Relaxed structures: CaGe4O9

Biaxial strain was applied to CaGe4O9 in the (010) plane. Positive strain is tensile. Indices refer to the conventional cell of the ordered crystal (C2). The atoms and the rest of the lattice relaxed, so that the only stress is the imposed one.

CaGe4O9 (C2), relaxed in LDA (CP2K):
{"group": "C2", "cell": {"a": 7.114, "b": 10.96, "c": 4.66, "beta": 116.24}, "sites": [["Ca", "2a", 0, 0.9998, 0], ["Ge", "2a", 0, 0.6845, 0], ["Ge", "2b", 0, 0.5099, 0.5], ["Ge", "4c", 0.2253, 0.2853, 0.3178], ["O", "2a", 0, 0.2279, 0], ["O", "4c", 0.1047, 0.8161, 0.8465], ["O", "4c", 0.1459, 0.5691, 0.8792], ["O", "4c", 0.2038, 0.4199, 0.4962], ["O", "4c", 0.2213, 0.6699, 0.4064]]}

CaGe4O9 (C2), -1% biaxial strain in the (010) plane, relaxed in LDA (CP2K):
{"group": "C2", "cell": {"a": 7.043, "b": 11.068, "c": 4.613, "beta": 116.24}, "sites": [["Ca", "2a", 0, 0, 0], ["Ge", "2a", 0, 0.6846, 0], ["Ge", "2b", 0, 0.5085, 0.5], ["Ge", "4c", 0.2257, 0.2849, 0.3213], ["O", "2a", 0, 0.2282, 0], ["O", "4c", 0.1022, 0.8153, 0.8431], ["O", "4c", 0.1465, 0.5698, 0.8778], ["O", "4c", 0.2052, 0.4202, 0.4954], ["O", "4c", 0.2263, 0.6704, 0.4039]]}

CaGe4O9 (C2), -0.5% biaxial strain in the (010) plane, relaxed in LDA (CP2K):
{"group": "C2", "cell": {"a": 7.079, "b": 11.015, "c": 4.637, "beta": 116.24}, "sites": [["Ca", "2a", 0, 0.9997, 0], ["Ge", "2a", 0, 0.6846, 0], ["Ge", "2b", 0, 0.5091, 0.5], ["Ge", "4c", 0.2255, 0.2851, 0.3196], ["O", "2a", 0, 0.2281, 0], ["O", "4c", 0.1034, 0.8157, 0.8447], ["O", "4c", 0.1462, 0.5695, 0.8785], ["O", "4c", 0.2046, 0.4201, 0.4959], ["O", "4c", 0.2239, 0.6702, 0.4051]]}

CaGe4O9 (C2), +0.5% biaxial strain in the (010) plane, relaxed in LDA (CP2K):
{"group": "C2", "cell": {"a": 7.15, "b": 10.906, "c": 4.683, "beta": 116.24}, "sites": [["Ca", "2a", 0, 0.9998, 0], ["Ge", "2a", 0, 0.6844, 0], ["Ge", "2b", 0, 0.5107, 0.5], ["Ge", "4c", 0.2251, 0.2855, 0.316], ["O", "2a", 0, 0.2278, 0], ["O", "4c", 0.1059, 0.8165, 0.8484], ["O", "4c", 0.1456, 0.5686, 0.8801], ["O", "4c", 0.2031, 0.4198, 0.4966], ["O", "4c", 0.2187, 0.6696, 0.408]]}

CaGe4O9 (C2), +1% biaxial strain in the (010) plane, relaxed in LDA (CP2K):
{"group": "C2", "cell": {"a": 7.185, "b": 10.85, "c": 4.707, "beta": 116.24}, "sites": [["Ca", "2a", 0, 0.9997, 0], ["Ge", "2a", 0, 0.6842, 0], ["Ge", "2b", 0, 0.5118, 0.5], ["Ge", "4c", 0.2249, 0.2859, 0.3141], ["O", "2a", 0, 0.2278, 0], ["O", "4c", 0.1073, 0.8169, 0.8507], ["O", "4c", 0.1454, 0.568, 0.8816], ["O", "4c", 0.2023, 0.4197, 0.4972], ["O", "4c", 0.2155, 0.6691, 0.4102]]}

CaGe4O9 (C2), +1% biaxial strain in the (010) plane, other dimensions held, relaxed in LDA (CP2K):
{"group": "C2", "cell": {"a": 7.185, "b": 10.96, "c": 4.707, "beta": 116.24}, "sites": [["Ca", "2a", 0, 0.9988, 0], ["Ge", "2a", 0, 0.6845, 0], ["Ge", "2b", 0, 0.5101, 0.5], ["Ge", "4c", 0.2248, 0.2853, 0.3155], ["O", "2a", 0, 0.2278, 0], ["O", "4c", 0.1068, 0.8162, 0.8489], ["O", "4c", 0.1445, 0.569, 0.8777], ["O", "4c", 0.2022, 0.4196, 0.495], ["O", "4c", 0.2182, 0.6706, 0.4069]]}
